Relaxed structures: BaTi2O5

Hydrostatic pressure was applied to BaTi2O5. The atoms and the lattice relaxed at each pressure.

BaTi2O5 (C2/m), at 4 GPa, relaxed in r2SCAN (VASP):
{"group": "C2/m", "cell": {"a": 16.851, "b": 3.877, "c": 9.358, "beta": 103.17}, "sites": [["Ba", "2a", 0, 0, 0], ["Ba", "4i", 0.131, 0, 0.481], ["O", "2d", 0, 0.5, 0.5], ["O", "4i", 0.0356, 0, 0.7109], ["O", "4i", 0.0579, 0.5, 0.212], ["O", "4i", 0.1086, 0.5, 0.929], ["O", "4i", 0.1526, 0.5, 0.6835], ["O", "4i", 0.1749, 0, 0.1608], ["O", "4i", 0.2121, 0.5, 0.3786], ["O", "4i", 0.2344, 0, 0.8988], ["Ti", "4i", 0.0391, 0.5, 0.7103], ["Ti", "4i", 0.1663, 0.5, 0.1938], ["Ti", "4i", 0.2067, 0.5, 0.8726]]}

BaTi2O5 (C2/m), at 4 GPa, relaxed in PBEsol (VASP):
{"group": "C2/m", "cell": {"a": 16.742, "b": 3.859, "c": 9.286, "beta": 103.17}, "sites": [["Ba", "2a", 0, 0, 0], ["Ba", "4i", 0.1308, 0, 0.4809], ["O", "2d", 0, 0.5, 0.5], ["O", "4i", 0.0353, 0, 0.7108], ["O", "4i", 0.0576, 0.5, 0.2105], ["O", "4i", 0.1084, 0.5, 0.9292], ["O", "4i", 0.1529, 0.5, 0.6817], ["O", "4i", 0.1744, 0, 0.1606], ["O", "4i", 0.2119, 0.5, 0.3805], ["O", "4i", 0.2338, 0, 0.8983], ["Ti", "4i", 0.0393, 0.5, 0.7108], ["Ti", "4i", 0.1664, 0.5, 0.1939], ["Ti", "4i", 0.2068, 0.5, 0.8721]]}

BaTi2O5 (C2/m), at 8 GPa, relaxed in r2SCAN (VASP):
{"group": "C2/m", "cell": {"a": 16.735, "b": 3.861, "c": 9.231, "beta": 103.23}, "sites": [["Ba", "2a", 0, 0, 0], ["Ba", "4i", 0.1304, 0, 0.4785], ["O", "2d", 0, 0.5, 0.5], ["O", "4i", 0.0367, 0, 0.7121], ["O", "4i", 0.0578, 0.5, 0.2127], ["O", "4i", 0.109, 0.5, 0.9309], ["O", "4i", 0.1532, 0.5, 0.6811], ["O", "4i", 0.1742, 0, 0.1604], ["O", "4i", 0.2129, 0.5, 0.3796], ["O", "4i", 0.2335, 0, 0.8981], ["Ti", "4i", 0.0398, 0.5, 0.711], ["Ti", "4i", 0.1662, 0.5, 0.1927], ["Ti", "4i", 0.2073, 0.5, 0.8719]]}

BaTi2O5 (C2/m), at 8 GPa, relaxed in PBEsol (VASP):
{"group": "C2/m", "cell": {"a": 16.623, "b": 3.844, "c": 9.157, "beta": 103.24}, "sites": [["Ba", "2a", 0, 0, 0], ["Ba", "4i", 0.1301, 0, 0.4781], ["O", "2d", 0, 0.5, 0.5], ["O", "4i", 0.0363, 0, 0.7121], ["O", "4i", 0.0575, 0.5, 0.2113], ["O", "4i", 0.1089, 0.5, 0.9312], ["O", "4i", 0.1536, 0.5, 0.6792], ["O", "4i", 0.1737, 0, 0.1603], ["O", "4i", 0.2128, 0.5, 0.3815], ["O", "4i", 0.2329, 0, 0.8975], ["Ti", "4i", 0.04, 0.5, 0.7115], ["Ti", "4i", 0.1664, 0.5, 0.1929], ["Ti", "4i", 0.2075, 0.5, 0.8713]]}

BaTi2O5 (C2/m), at 12 GPa, relaxed in r2SCAN (VASP):
{"group": "C2/m", "cell": {"a": 16.624, "b": 3.847, "c": 9.123, "beta": 103.27}, "sites": [["Ba", "2a", 0, 0, 0], ["Ba", "4i", 0.1298, 0, 0.4764], ["O", "2d", 0, 0.5, 0.5], ["O", "4i", 0.0376, 0, 0.713], ["O", "4i", 0.0576, 0.5, 0.2132], ["O", "4i", 0.1094, 0.5, 0.9324], ["O", "4i", 0.1539, 0.5, 0.6789], ["O", "4i", 0.1736, 0, 0.1602], ["O", "4i", 0.2137, 0.5, 0.3807], ["O", "4i", 0.2327, 0, 0.8974], ["Ti", "4i", 0.0404, 0.5, 0.7116], ["Ti", "4i", 0.1661, 0.5, 0.1921], ["Ti", "4i", 0.2079, 0.5, 0.8712]]}

BaTi2O5 (C2/m), at 12 GPa, relaxed in PBEsol (VASP):
{"group": "C2/m", "cell": {"a": 16.51, "b": 3.83, "c": 9.047, "beta": 103.28}, "sites": [["Ba", "2a", 0, 0, 0], ["Ba", "4i", 0.1294, 0, 0.4758], ["O", "2d", 0, 0.5, 0.5], ["O", "4i", 0.0373, 0, 0.713], ["O", "4i", 0.0574, 0.5, 0.2119], ["O", "4i", 0.1092, 0.5, 0.9328], ["O", "4i", 0.1542, 0.5, 0.677], ["O", "4i", 0.1731, 0, 0.1602], ["O", "4i", 0.2136, 0.5, 0.3827], ["O", "4i", 0.232, 0, 0.8968], ["Ti", "4i", 0.0407, 0.5, 0.7122], ["Ti", "4i", 0.1664, 0.5, 0.1923], ["Ti", "4i", 0.2081, 0.5, 0.8707]]}
